Crystal record: Zr2RuC (P63/mmc)

The starting structure is that of Nb2AlC (P6_3/mmc), with Nb replaced by Zr and Al replaced by Ru.

We optimised the atoms and lattice with plane-wave PBEsol, keeping the symmetry. For comparison we relaxed it with the machine-learned potential PET-OMat-S.

Computing times, on virtual CPUs of a shared Intel Xeon (Granite Rapids) server
Method | k-points | One run
PBEsol | 13×13×3 | 27 s on 1 CPU
r2SCAN | 13×13×3 | 2.3 min on 1 CPU
PET-OMat-S | n/a | under 1 s on 1 CPU
One run is the wall time to compute the 8-atom cell from scratch, at fixed geometry with those k-points, plus any analysis of its bands, orbitals and charges, which differs between methods.

The formation energy's elemental references include diamond-cubic C. The resistivity is only the part that phonons cause in a perfect, ordered crystal, by the Boltzmann equation with harmonic phonons and no thermal expansion. In tests, half of 39 compounds measured 1.2 to 2 times PBEsol's, in part from their defects. A third measured more, carbides often several times as much, and a few somewhat less. With a mean free path under about 3 nm a real metal's resistivity begins to saturate. That is left out, and may be why PBEsol puts titanium's and vanadium's about 25% high. The mean over directions is the inverse of the mean conductivity, and is near a polycrystal's value.

The crystal is hexagonal (P63/mmc). Its primitive cell in fractional coordinates:
a, b, c = 3.21, 3.21, 13.612 Å; α, β, γ = 90°, 90°, 120°
C 0 0 0
C 0 0 0.5
Zr 0.3333 0.6667 0.0986
Zr 0.6667 0.3333 0.5986
Zr 0.6667 0.3333 0.9014
Zr 0.3333 0.6667 0.4014
Ru 0.3333 0.6667 0.75
Ru 0.6667 0.3333 0.25

Property | PBEsol | PET-OMat-S
Formation energy (eV/atom) | −0.505 | −0.493
Volume per atom (Å³) | 15.19 | 15.78
Resistivity from phonons at 300 K (mean over directions), in μΩ cm | 63.3 | n/a
Bulk modulus (GPa) | 189 | 160

It has no band gap in PBEsol, and the states at the Fermi level are mainly Zr d and Ru d.

At 0 K, PBEsol finds no imaginary vibration in a supercell of 144 atoms, though PET-OMat-S finds it unstable, with imaginary vibration in a supercell of 32 atoms (down to 54i cm⁻¹).